Crystal record: Au2InAlSe4 (I-4)

This crystal was modelled from Ag2InAlSe4 (I-4) by replacing Ag by Au.

Our DFT code relaxed the cell in r2SCAN, with our DFT code's soft PAW datasets, plane waves to 500 eV, Gaussian smearing of 0.02 eV. That geometry also served for the hybrid HSE06 (VASP). A copy was also relaxed with PBEsol (our DFT code).

Computing times, on virtual CPUs of a shared AMD EPYC server
Method | k-points | One run
r2SCAN (our DFT code) | 6×6×6 | 2 min on 1 CPU
PBEsol (our DFT code) | 6×6×6 | 76 s on 1 CPU
r2SCAN+D4 (our DFT code) | 6×6×6 | 55 s on 1 CPU
TM (VASP) | 6×6×6 | not given
HISS (our DFT code) | 3×3×3 | 82 s on 1 CPU
HSE06 (VASP) | 3×3×3 | not given
One run is the wall time to compute the 8-atom cell from scratch, at fixed geometry with those k-points, plus any analysis of its bands, orbitals and charges, which differs between methods. Semilocal runs correct the energies, forces and stresses of HSE06 (VASP) for a coarse k-mesh, and a single run's time leaves them out.

A machine-learned potential finds that this structure, once disturbed, distorts and gains at least 17 meV per atom. The HSE06 k-mesh is coarse, which can put its gap about 0.1 eV off.

data_Au2InAlSe4
_symmetry_space_group_name_H-M 'I-4'
_symmetry_Int_Tables_number 82
_cell_length_a 5.979
_cell_length_b 5.979
_cell_length_c 11.59
_cell_angle_alpha 90
_cell_angle_beta 90
_cell_angle_gamma 90
loop_
_atom_site_label
_atom_site_fract_x
_atom_site_fract_y
_atom_site_fract_z
Al1 0 0.5 0.25
Se1 0.2355 0.2655 0.3679
Au1 0 0 0
Au2 0.5 0 0.25
In1 0 0 0.5

Al has 4 Se at 2.41 Å; In has 4 Se at 2.62 Å; Au has 4 Se at 2.61 to 2.62 Å.

Property | Method and value
Band gap (eV) | r2SCAN gives 0.00, HSE06 gives 0.49, PBEsol gives 0.00
Formation energy (eV/atom) | r2SCAN gives −0.468, PBEsol gives −0.340
Volume per atom (Å³) | r2SCAN gives 25.90, PBEsol gives 25.43
Harmonic-mean electron mass (m_e) | HSE06 gives 0.061
Harmonic-mean hole mass (m_e) | HSE06 gives 0.18
Highest TO phonon at Γ (cm⁻¹) | PBEsol gives 328

It has no band gap in r2SCAN. The hybrid HISS in our DFT code disagrees on the band gap, giving 0.85 eV.

At 0 K, PBEsol finds a vibration that is very soft or unstable.